Relaxed structures: Ge2BiSb3Te8

Hydrostatic pressure was applied to Ge2BiSb3Te8. The atoms and the lattice relaxed at each pressure.

Ge2BiSb3Te8 (Cm), relaxed in PBE (GPAW):
{"group": "Cm", "cell": {"a": 26.887, "b": 4.315, "c": 7.511, "beta": 95.35}, "sites": [["Bi", "2a", 0.2841, 0, 0.419], ["Ge", "2a", 0.0015, 0.5, 0.5039], ["Ge", "2a", 0.498, 0.5, 0.9985], ["Sb", "2a", 0.2057, 0.5, 0.5777], ["Sb", "2a", 0.2088, 0, 0.0609], ["Sb", "2a", 0.2902, 0.5, 0.9237], ["Te", "2a", 0.0674, 0.5, 0.8625], ["Te", "2a", 0.0679, 0, 0.3606], ["Te", "2a", 0.136, 0, 0.7052], ["Te", "2a", 0.1466, 0.5, 0.214], ["Te", "2a", 0.3522, 0.5, 0.2771], ["Te", "2a", 0.3534, 0, 0.7851], ["Te", "2a", 0.4429, 0.5, 0.6552], ["Te", "2a", 0.4454, 0, 0.1566]]}

Ge2BiSb3Te8 (Cm), relaxed in LDA (CP2K):
{"group": "Cm", "cell": {"a": 26.143, "b": 4.23, "c": 7.429, "beta": 95.83}, "sites": [["Bi", "2a", 0.2126, 0.5, 0.5776], ["Ge", "2a", 0.0005, 0, 0], ["Ge", "2a", 0.4996, 0, 0.4978], ["Sb", "2a", 0.2118, 0, 0.0759], ["Sb", "2a", 0.2901, 0.5, 0.9306], ["Sb", "2a", 0.2913, 0, 0.4214], ["Te", "2a", 0.058, 0.5, 0.8488], ["Te", "2a", 0.0597, 0, 0.3496], ["Te", "2a", 0.1439, 0, 0.7176], ["Te", "2a", 0.1449, 0.5, 0.2093], ["Te", "2a", 0.3562, 0, 0.7883], ["Te", "2a", 0.3593, 0.5, 0.29], ["Te", "2a", 0.436, 0.5, 0.6471], ["Te", "2a", 0.436, 0, 0.146]]}

Ge2BiSb3Te8 (Cm), at 1.5 GPa, relaxed in PBE (GPAW):
{"group": "Cm", "cell": {"a": 26.424, "b": 4.246, "c": 7.477, "beta": 95.88}, "sites": [["Bi", "2a", 0.2132, 0.5, 0.5791], ["Ge", "2a", 0.0007, 0, 0.9996], ["Ge", "2a", 0.4994, 0, 0.4967], ["Sb", "2a", 0.2112, 0, 0.0763], ["Sb", "2a", 0.2909, 0.5, 0.933], ["Sb", "2a", 0.2923, 0, 0.4206], ["Te", "2a", 0.0571, 0.5, 0.8473], ["Te", "2a", 0.0591, 0, 0.3483], ["Te", "2a", 0.1443, 0, 0.7185], ["Te", "2a", 0.1453, 0.5, 0.2094], ["Te", "2a", 0.356, 0, 0.7887], ["Te", "2a", 0.3608, 0.5, 0.292], ["Te", "2a", 0.4348, 0.5, 0.6463], ["Te", "2a", 0.4349, 0, 0.1445]]}

Ge2BiSb3Te8 (Cm), at 1.5 GPa, relaxed in LDA (CP2K):
{"group": "Cm", "cell": {"a": 25.886, "b": 4.199, "c": 7.354, "beta": 95.76}, "sites": [["Bi", "2a", 0.2127, 0.5, 0.5752], ["Ge", "2a", 0.0003, 0, 0.001], ["Ge", "2a", 0.4996, 0, 0.4987], ["Sb", "2a", 0.2123, 0, 0.0736], ["Sb", "2a", 0.2893, 0.5, 0.9309], ["Sb", "2a", 0.2905, 0, 0.4216], ["Te", "2a", 0.0587, 0.5, 0.8509], ["Te", "2a", 0.0605, 0, 0.3517], ["Te", "2a", 0.1431, 0, 0.7167], ["Te", "2a", 0.1443, 0.5, 0.2086], ["Te", "2a", 0.3563, 0, 0.7873], ["Te", "2a", 0.359, 0.5, 0.2885], ["Te", "2a", 0.4368, 0, 0.147], ["Te", "2a", 0.4368, 0.5, 0.6484]]}

Ge2BiSb3Te8 (Cm), at 3 GPa, relaxed in PBE (GPAW):
{"group": "Cm", "cell": {"a": 26.163, "b": 4.207, "c": 7.411, "beta": 95.9}, "sites": [["Bi", "2a", 0.2127, 0.5, 0.5772], ["Ge", "2a", 0.0004, 0, 0.0001], ["Ge", "2a", 0.4995, 0, 0.4977], ["Sb", "2a", 0.2116, 0, 0.0749], ["Sb", "2a", 0.2903, 0.5, 0.9319], ["Sb", "2a", 0.2916, 0, 0.42], ["Te", "2a", 0.058, 0.5, 0.8492], ["Te", "2a", 0.06, 0, 0.3503], ["Te", "2a", 0.143, 0, 0.7171], ["Te", "2a", 0.1443, 0.5, 0.2081], ["Te", "2a", 0.3565, 0, 0.7883], ["Te", "2a", 0.3603, 0.5, 0.2907], ["Te", "2a", 0.4358, 0.5, 0.6483], ["Te", "2a", 0.4359, 0, 0.1462]]}

Ge2BiSb3Te8 (Cm), at 3 GPa, relaxed in LDA (CP2K):
{"group": "Cm", "cell": {"a": 25.721, "b": 4.168, "c": 7.278, "beta": 95.66}, "sites": [["Bi", "2a", 0.2129, 0.5, 0.574], ["Ge", "2a", 0.0001, 0, 0.0014], ["Ge", "2a", 0.4996, 0, 0.4989], ["Sb", "2a", 0.2127, 0, 0.0725], ["Sb", "2a", 0.2888, 0.5, 0.9316], ["Sb", "2a", 0.2898, 0, 0.422], ["Te", "2a", 0.0591, 0.5, 0.8518], ["Te", "2a", 0.0607, 0, 0.3525], ["Te", "2a", 0.1424, 0, 0.7168], ["Te", "2a", 0.1437, 0.5, 0.2087], ["Te", "2a", 0.3566, 0, 0.7866], ["Te", "2a", 0.3589, 0.5, 0.2878], ["Te", "2a", 0.4372, 0.5, 0.6485], ["Te", "2a", 0.4373, 0, 0.1468]]}

Ge2BiSb3Te8 (Cm), at 4.5 GPa, relaxed in PBE (GPAW):
{"group": "Cm", "cell": {"a": 25.964, "b": 4.173, "c": 7.343, "beta": 95.85}, "sites": [["Bi", "2a", 0.2874, 0, 0.4241], ["Ge", "2a", 0.0005, 0.5, 0.5016], ["Ge", "2a", 0.4998, 0.5, 0.9991], ["Sb", "2a", 0.2091, 0.5, 0.5801], ["Sb", "2a", 0.2103, 0, 0.0684], ["Sb", "2a", 0.2878, 0.5, 0.9263], ["Te", "2a", 0.0633, 0, 0.3503], ["Te", "2a", 0.0634, 0.5, 0.8529], ["Te", "2a", 0.1399, 0, 0.7099], ["Te", "2a", 0.1432, 0.5, 0.2118], ["Te", "2a", 0.3563, 0, 0.7931], ["Te", "2a", 0.358, 0.5, 0.284], ["Te", "2a", 0.4394, 0.5, 0.6488], ["Te", "2a", 0.4416, 0, 0.1496]]}

Ge2BiSb3Te8 (Cm), at 4.5 GPa, relaxed in LDA (CP2K):
{"group": "Cm", "cell": {"a": 25.611, "b": 4.143, "c": 7.194, "beta": 95.49}, "sites": [["Bi", "2a", 0.213, 0.5, 0.5728], ["Ge", "2a", 0.0001, 0, 0.0014], ["Ge", "2a", 0.4996, 0, 0.4988], ["Sb", "2a", 0.213, 0, 0.0712], ["Sb", "2a", 0.2883, 0.5, 0.9329], ["Sb", "2a", 0.2895, 0, 0.4231], ["Te", "2a", 0.0593, 0.5, 0.8523], ["Te", "2a", 0.0609, 0, 0.3529], ["Te", "2a", 0.1419, 0, 0.7173], ["Te", "2a", 0.1433, 0.5, 0.2089], ["Te", "2a", 0.3567, 0, 0.7861], ["Te", "2a", 0.3591, 0.5, 0.2872], ["Te", "2a", 0.4377, 0.5, 0.6485], ["Te", "2a", 0.4377, 0, 0.1464]]}
